Relaxed structures: InGa3Al4N8

One point defect at a time was put into InGa3Al4N8: Al vacancy (site 1 of 4); Ga-on-Al antisite (site 1 of 4). The perfect cell has 32 atoms. Its lattice was held, and the atoms relaxed.

InGa3Al4N8 (Pm), relaxed in PBEsol (VASP):
{"group": "Pm", "cell": {"a": 5.526, "b": 3.186, "c": 10.341, "beta": 90.13}, "sites": [["Al", "1a", 0.3349, 0, 0.9922], ["Al", "1a", 0.6655, 0, 0.249], ["Al", "1b", 0.1634, 0.5, 0.7512], ["Al", "1b", 0.8294, 0.5, 0.5022], ["Ga", "1a", 0.3369, 0, 0.5097], ["Ga", "1a", 0.6687, 0, 0.7503], ["Ga", "1b", 0.8302, 0.5, 0.9991], ["In", "1b", 0.1704, 0.5, 0.2511], ["N", "1a", 0.3276, 0, 0.698], ["N", "1a", 0.3622, 0, 0.1731], ["N", "1a", 0.6632, 0, 0.9371], ["N", "1a", 0.671, 0, 0.4382], ["N", "1b", 0.1615, 0.5, 0.4567], ["N", "1b", 0.1688, 0.5, 0.9368], ["N", "1b", 0.809, 0.5, 0.1887], ["N", "1b", 0.8371, 0.5, 0.6867]]}

A neutral Al vacancy (site 1 of 4) in InGa3Al4N8 (Pm), 32-atom cell, spin-polarized, relaxed in PBEsol (VASP):
31
Lattice="0 -6.3715 0 5.5262 -3.1857 0.0065 0.0119 3.1857 10.3411" pbc="T T T"
N 3.594 -6.405 1.784
N 3.594 -3.153 1.784
N 1.052 -1.593 1.878
N 1.127 -4.779 1.963
Al 1.901 -6.415 2.53
Al 1.901 -3.142 2.53
In 4.607 -4.779 2.594
In 4.684 -7.964 2.678
N 1.959 -2.928 4.425
N 1.959 -0.258 4.425
N 4.613 -4.779 4.724
N 4.508 -1.593 4.768
Al 0.898 -1.593 5.232
Ga 3.646 -6.345 5.307
Ga 3.646 -3.212 5.307
N 0.871 -1.593 7.118
N 3.677 -3.202 7.24
N 3.677 0.016 7.24
N 0.839 1.593 7.312
Ga 1.795 -3.194 7.748
Ga 1.795 0.008 7.748
Al 4.603 -4.779 7.788
Al 4.56 -1.593 7.76
N 4.615 -4.779 9.693
N 1.873 -3.182 9.703
N 4.57 -1.593 9.69
N 1.873 -0.004 9.703
Al 3.694 -3.197 10.256
Ga 0.954 -1.593 10.336
Al 3.694 0.011 10.256
Ga 0.921 1.593 10.281

A neutral Ga-on-Al antisite (site 1 of 4) in InGa3Al4N8 (Pm), 32-atom cell, relaxed in PBEsol (VASP):
32
Lattice="0 -6.3715 0 5.5262 -3.1857 0.0065 0.0119 3.1857 10.3411" pbc="T T T"
N 3.53 -6.369 1.79
N 3.53 -3.188 1.79
N 1.056 -1.593 1.943
N 1.058 -4.779 1.955
In 4.587 -7.964 2.594
Al 1.854 -6.374 2.567
In 4.589 -4.779 2.603
Al 1.854 -3.183 2.567
N 1.843 -3.154 4.515
N 1.843 -0.032 4.515
N 4.64 -4.779 4.729
N 4.605 -1.593 4.712
Ga 0.952 -4.779 5.197
Al 0.948 -1.593 5.196
Ga 3.67 -6.37 5.275
Ga 3.67 -3.188 5.275
N 0.908 -1.593 7.103
N 3.722 -3.186 7.223
N 3.722 0.001 7.223
N 0.906 1.593 7.15
Al 4.631 -4.779 7.774
Ga 1.841 -3.181 7.77
Al 4.623 -1.593 7.781
Ga 1.841 -0.005 7.77
N 4.604 -4.779 9.693
N 1.873 -3.183 9.698
N 4.601 -1.593 9.695
N 1.873 -0.003 9.698
Al 3.687 -3.185 10.265
Ga 0.949 -1.593 10.338
Al 3.687 0 10.265
Ga 0.948 1.593 10.328
